Relaxed structures: MgMo3S4

In MgMo3S4, one Mg atom in 4 was replaced by Ca or Sc. All runs used one cell of 32 atoms, in which the atoms and the lattice relaxed.

MgMo3S4 (P-1), relaxed in r2SCAN:
{"group": "P-1", "cell": {"a": 6.57, "b": 6.626, "c": 6.69, "alpha": 100.06, "beta": 90.92, "gamma": 98.09}, "sites": [["Mg", "2i", 0.0168, 0.2089, 0.3973], ["Mo", "2i", 0.2306, 0.4042, 0.0438], ["Mo", "2i", 0.4165, 0.5314, 0.7358], ["Mo", "2i", 0.4588, 0.7718, 0.1039], ["S", "2i", 0.1442, 0.7061, 0.902], ["S", "2i", 0.2028, 0.1731, 0.7101], ["S", "2i", 0.2687, 0.6233, 0.3872], ["S", "2i", 0.364, 0.1384, 0.2107]]}

MgMo3S4 (P-1), relaxed in PBEsol:
{"group": "P-1", "cell": {"a": 6.52, "b": 6.526, "c": 6.609, "alpha": 99.47, "beta": 90.65, "gamma": 98.24}, "sites": [["Mg", "2i", 0.0214, 0.2158, 0.4026], ["Mo", "2i", 0.2268, 0.4031, 0.0466], ["Mo", "2i", 0.4153, 0.531, 0.7299], ["Mo", "2i", 0.4592, 0.7769, 0.1025], ["S", "2i", 0.1471, 0.707, 0.9007], ["S", "2i", 0.2047, 0.1727, 0.7164], ["S", "2i", 0.2703, 0.6268, 0.3846], ["S", "2i", 0.3646, 0.1384, 0.2154]]}

MgMo3S4 (P-1), relaxed in r2SCAN+D3(BJ):
{"group": "P-1", "cell": {"a": 6.533, "b": 6.571, "c": 6.645, "alpha": 100.03, "beta": 90.78, "gamma": 98.16}, "sites": [["Mg", "2i", 0.0171, 0.2091, 0.3984], ["Mo", "2i", 0.2294, 0.404, 0.0446], ["Mo", "2i", 0.416, 0.5311, 0.7339], ["Mo", "2i", 0.4591, 0.7738, 0.1041], ["S", "2i", 0.1446, 0.7081, 0.9018], ["S", "2i", 0.2019, 0.1711, 0.7104], ["S", "2i", 0.2677, 0.6251, 0.3882], ["S", "2i", 0.3629, 0.1379, 0.2136]]}

Ca substituting for Mg in MgMo3S4 (P-1), 1 in 4, relaxed in r2SCAN:
32
Lattice="-1.0247 5.432 6.6408 -5.6828 -6.6025 0.0039 6.5246 -1.1485 6.665" pbc="T T T"
Mo -2.293 -3.829 1.722
S -1.239 -1.564 1.928
S -4.521 -2.96 2.567
Ca -0.111 0.889 2.697
Mg -0.044 -2.352 3.955
S -1.252 -4.795 4.071
S 1.217 0.295 4.847
Mo -3.49 -3.962 4.922
S -2.373 -1.83 5.244
S 4.267 -1.795 5.295
Mo -3.33 0.487 5.934
S 1.135 -2.951 6.026
Mo 3.308 0.493 6.008
S 0.208 3.597 5.991
Mo -1.247 -3.753 6.365
Mo -2.185 2.825 6.352
Mo 1.993 -5.118 6.939
Mo 1.081 1.46 6.975
S -0.391 -5.849 7.27
Mo -3.472 -2.79 7.328
S -1.325 0.674 7.278
Mo 3.14 -2.785 7.359
S -4.413 -0.502 7.961
S 2.204 -0.474 8.082
Mo 3.32 1.651 8.414
S -1.307 -2.631 8.579
S 1.087 2.523 9.227
Mg -0.211 -0.277 9.257
Mg -0.067 -3.222 10.678
S 4.262 0.697 10.746
S 1.027 -0.793 11.368
Mo 2.096 1.536 11.572

Ca substituting for Mg in MgMo3S4 (P-1), 1 in 4, relaxed in PBEsol:
32
Lattice="-1.0146 5.3747 6.5826 -5.6257 -6.4845 -0.0355 6.4878 -1.113 6.5917" pbc="T T T"
Mo -2.257 -3.764 1.725
S -1.222 -1.513 1.864
S -4.466 -2.867 2.502
Ca -0.108 0.918 2.699
Mg -0.012 -2.256 3.89
S -1.239 -4.736 4.021
Mo -3.453 -3.871 4.791
S 1.218 0.284 4.81
S -2.345 -1.77 5.135
S 4.244 -1.747 5.203
S 1.165 -2.873 5.944
Mo -3.294 0.472 5.865
Mo 3.296 0.465 5.947
S 0.231 3.563 5.923
Mo -1.193 -3.652 6.246
Mo -2.136 2.821 6.268
Mo 1.977 -5.02 6.858
Mo 1.057 1.447 6.912
S -0.377 -5.732 7.167
Mo -3.428 -2.675 7.209
S -1.323 0.69 7.194
Mo 3.137 -2.679 7.263
S -4.373 -0.46 7.887
S 2.205 -0.443 8.016
S -1.29 -2.537 8.415
Mo 3.314 1.649 8.364
S 1.1 2.54 9.109
Mg -0.178 -0.183 9.183
Mg -0.064 -3.155 10.5
S 4.232 0.7 10.638
S 1.051 -0.742 11.269
Mo 2.089 1.561 11.405

Ca substituting for Mg in MgMo3S4 (P-1), 1 in 4, relaxed in r2SCAN+D3(BJ):
32
Lattice="-1.0298 5.374 6.5846 -5.6358 -6.5228 0.0079 6.499 -1.1631 6.6216" pbc="T T T"
Mo -2.266 -3.79 1.728
S -1.213 -1.532 1.92
S -4.494 -2.91 2.558
Ca -0.114 0.906 2.683
S -1.225 -4.764 4.041
Mg 0.002 -2.234 3.955
S 1.202 0.237 4.8
Mo -3.461 -3.931 4.867
S -2.345 -1.809 5.184
S 4.266 -1.793 5.242
Mo -3.315 0.464 5.885
S 0.205 3.554 5.934
S 1.148 -2.932 5.991
Mo 3.291 0.451 5.957
Mo -1.219 -3.719 6.313
Mo -2.169 2.797 6.296
Mo 1.994 -5.093 6.901
Mo 1.065 1.419 6.921
S -0.374 -5.813 7.219
S -1.321 0.649 7.22
Mo -3.441 -2.756 7.273
Mo 3.143 -2.764 7.315
S -4.395 -0.508 7.918
S 2.187 -0.497 8.04
Mo 3.304 1.613 8.362
S -1.283 -2.596 8.515
Mg -0.213 -0.26 9.207
S 1.07 2.485 9.161
Mg -0.045 -3.183 10.599
S 4.242 0.65 10.662
S 1.021 -0.827 11.284
Mo 2.086 1.495 11.473

Sc substituting for Mg in MgMo3S4 (P-1), 1 in 4, spin-polarized, relaxed in r2SCAN:
32
Lattice="-1.0458 5.3855 6.5851 -5.6109 -6.522 0.0134 6.4855 -1.1824 6.6177" pbc="T T T"
Mo -2.264 -3.777 1.759
S -1.201 -1.436 1.908
S -4.515 -2.921 2.593
Sc -0.015 1.122 2.606
Mg 0.022 -2.058 3.965
S -1.234 -4.782 4.052
S 1.109 0.283 4.725
Mo -3.459 -3.913 4.868
S -2.322 -1.813 5.217
S 4.247 -1.833 5.224
S 1.161 -2.989 5.938
Mo 3.245 0.431 5.921
Mo -3.311 0.453 5.922
S 0.197 3.565 5.954
Mo -1.206 -3.752 6.312
Mo -2.172 2.795 6.307
Mo 1.984 -5.136 6.911
Mo 1.034 1.417 6.909
S -0.374 -5.902 7.213
Mo -3.421 -2.772 7.3
Mo 3.132 -2.792 7.288
S -1.337 0.658 7.267
S -4.412 -0.521 7.995
S 2.145 -0.527 8.003
Mo 3.284 1.572 8.349
S -1.263 -2.636 8.519
Mg -0.214 -0.243 9.242
S 1.055 2.454 9.16
Mg -0.062 -3.189 10.628
S 4.305 0.549 10.674
S 1.027 -0.867 11.294
Mo 2.096 1.456 11.438

Sc substituting for Mg in MgMo3S4 (P-1), 1 in 4, spin-polarized, relaxed in PBEsol:
32
Lattice="-1.0312 5.3283 6.5429 -5.5571 -6.41 -0.0255 6.4311 -1.1294 6.5479" pbc="T T T"
Mo -2.241 -3.714 1.768
S -1.207 -1.383 1.845
S -4.46 -2.816 2.513
Sc -0.004 1.174 2.64
Mg 0.013 -2.027 3.869
S -1.23 -4.718 3.997
Mo -3.441 -3.823 4.742
S 1.102 0.297 4.716
S -2.303 -1.755 5.114
S 4.211 -1.772 5.13
S 1.172 -2.899 5.84
Mo -3.269 0.434 5.872
Mo 3.227 0.411 5.875
S 0.215 3.544 5.9
Mo -1.161 -3.65 6.202
Mo -2.121 2.789 6.247
Mo 1.944 -5.024 6.821
Mo 1.009 1.42 6.867
S -0.374 -5.785 7.129
Mo 3.102 -2.669 7.187
Mo -3.383 -2.646 7.191
S -1.335 0.678 7.209
S -4.383 -0.475 7.937
S 2.145 -0.48 7.954
Mo 3.287 1.584 8.32
S -1.248 -2.531 8.361
S 1.072 2.493 9.064
Mg -0.177 -0.154 9.181
Mg -0.082 -3.128 10.456
S 4.279 0.572 10.59
S 1.043 -0.811 11.212
Mo 2.08 1.487 11.292

Sc substituting for Mg in MgMo3S4 (P-1), 1 in 4, spin-polarized, relaxed in r2SCAN+D3(BJ):
32
Lattice="-1.0406 5.3367 6.5402 -5.5731 -6.4553 0.0087 6.4577 -1.1793 6.5796" pbc="T T T"
Mo -2.243 -3.738 1.762
S -1.184 -1.398 1.895
S -4.493 -2.874 2.572
Sc -0.025 1.088 2.593
Mg 0.029 -2.045 3.931
S -1.208 -4.746 4.019
S 1.1 0.263 4.697
Mo -3.434 -3.875 4.818
S -2.294 -1.786 5.16
S 4.24 -1.812 5.173
S 1.166 -2.952 5.899
Mo -3.29 0.439 5.881
Mo 3.232 0.41 5.883
S 0.199 3.543 5.913
Mo -1.182 -3.71 6.264
Mo -2.149 2.777 6.26
Mo 1.977 -5.094 6.872
Mo 1.025 1.4 6.869
S -0.361 -5.856 7.167
Mo 3.126 -2.754 7.243
Mo -3.391 -2.727 7.25
S -1.327 0.645 7.222
S -4.386 -0.518 7.958
S 2.133 -0.531 7.971
Mo 3.276 1.554 8.311
S -1.24 -2.593 8.459
S 1.047 2.445 9.106
Mg -0.204 -0.247 9.186
Mg -0.049 -3.165 10.547
S 4.297 0.529 10.602
S 1.028 -0.876 11.222
Mo 2.091 1.439 11.351
